Cubic SrMoS3 from first principles

SrMoS3 was derived from SrMoO3 (Pm-3m) by replacing O by S.

How was it computed?
The geometry is from r2SCAN (our DFT code, 500 eV cutoff) under symmetry constraints. Single-point runs followed with RPA@r2SCAN (VASP). Values from the hybrid HSE06 (our DFT code) and PBEsol (our DFT code) follow a separate relaxation.

Computing times, on virtual CPUs of a shared AMD EPYC server
Method | k-points | One run
r2SCAN (our DFT code) | 8×8×8 | 22 s on 1 CPU
r2SCAN (VASP) | 8×8×8 | not given
PBEsol (our DFT code) | 8×8×8 | 15 s on 1 CPU
r2SCAN (our DFT code, second run) | 8×8×8 | 12 s on 1 CPU
rMS-RPBEl (VASP) | 8×8×8 | not given
HSE06 (our DFT code) | 7×7×7 | 30 s on 4 CPUs
RPA@r2SCAN (VASP) | n/a | not given
PBEsol+DMFT (w2dynamics) | 12×12×12 | not given
One run is the wall time to compute the 5-atom cell from scratch, at fixed geometry with those k-points, plus any analysis of its bands, orbitals and charges, which differs between methods. The RPA's time for a cell covers about twenty starts of its program, on the primitive cell and several k-meshes, which count as one run. DMFT's k-points and times are for primitive cells, which can have fewer atoms, and one run covers its bands and all the iterations of its loop.

A machine-learned potential finds that this structure, once disturbed, distorts and gains at least 109 meV per atom. r2SCAN: This metal's shear constants change too much with the k-mesh or smearing to give. The formation energy's elemental references include the S8 molecule. The RPA's numerical error is about 5 meV per atom in a crystal with a clear gap and 15 in one without, or at times three times that, so it doesn't resolve smaller differences. HSE06 tends to make a metal's bands too wide and its moments too large, so a GGA is often nearer to measurement. The density of states is a broadened average over interpolated bands, and can be 20% or more from the value at the Fermi level itself.

Where are the atoms?
Cubic, Pm-3m (No. 221), with a = 4.753 Å
S 3c (0, 1/2, 1/2)
Sr 1a (0, 0, 0)
Mo 1b (1/2, 1/2, 1/2)

What is known of its stability?
At 0 K, the machine-learned potential PET-MAD-S 1.6 finds it unstable, with imaginary vibration at the zone centre (down to 28i cm⁻¹).

What does the calculation predict?
Method | Formation energy (eV/atom) | Volume per atom (Å³) | Bulk modulus (GPa) | Density of states at E_F (states/eV per atom)
r2SCAN | −1.170 | 21.47 | 95 | 0.50
HSE06 | −0.970 | 21.14 | 99 | 0.43
PBEsol | −1.047 | 20.84 | 99 | 0.51
RPA@r2SCAN | −1.157 | n/a | n/a | n/a

It has no band gap in r2SCAN, and the states at the Fermi level are mainly Mo d and S p. It has none in HSE06 either. Dynamical mean-field theory (PBEsol+DMFT in w2dynamics; U = 3.7 eV and J = 0.53 eV on Mo d; a static U of 3 eV on S p) describes the paramagnet at 600 K. Such results depend on U and J, and some true Mott insulators stay metals. The paramagnet is a Fermi liquid. It has a mass enhancement of 1.3 and no large unscreened d moment.